CoCu3 (Pmm2)

This crystal was derived from NiCu3 (Pmm2; itself made from Cu by substitution) by replacing Ni by Co.

PBEsol: plane-wave DFT (VASP), gave the structure
PET-OMat-S: machine-learned potential, relaxed for itself
rSCAN: meta-GGA DFT (VASP), at the PBEsol geometry

Computing times, on virtual CPUs of a shared server
Method | k-points | One run
PBEsol (VASP) | 15×9×9 | 3 min on 1 CPU
rSCAN (VASP) | 15×9×9 | 3.3 min on 6 CPUs
PET-OMat-S | n/a | under 1 s on 1 CPU
One run is the wall time to compute the 4-atom cell from scratch, at fixed geometry with those k-points, plus any analysis of its bands, orbitals and charges, which differs between methods.

The plasma energy is the unscreened one, from the bands' slopes on the Fermi surface, which was sampled on a fine grid of its own, and not on the k-mesh. It is not the plasmon's energy, which is shifted by transitions between bands. Among metals that have been measured, Drude fits to optical data mostly come within 10% of such values for simple and noble metals. They are up to about 40% lower for transition metals and their compounds, and lower still for strongly correlated ones. The mean over directions is a root mean square. Bulk CoCu3 was computed with parallel spins. At its relaxed geometry under PBEsol, the lower of two antiparallel starts ends about 25 meV per magnetic atom higher, and no other order was tried.

The crystal is orthorhombic (Pmm2). Its primitive cell in extended XYZ format, in Å:
4
Lattice="2.4475 0 0 0 4.1351 0 0 0 4.3921" pbc="T T T"
Co 1.224 0 1.477
Cu 1.224 2.068 2.9
Cu 0 0 3.68
Cu 0 2.068 0.727

At 0 K, PBEsol finds no imaginary vibration at the zone centre. In PBEsol it is unstable against its elements.

Property | Method and value
Formation energy (eV/atom) | PBEsol gives 0.137, PET-OMat-S gives 0.134
Spin moment per atom (μB) | PBEsol gives 0.36, rSCAN gives 0.46
Volume per atom (Å³) | PBEsol gives 11.11, PET-OMat-S gives 11.58
Drude plasma energy (mean over directions), in eV | PBEsol gives 5.98

It has no band gap in PBEsol, and the states at the Fermi level are mainly Co d and Cu d.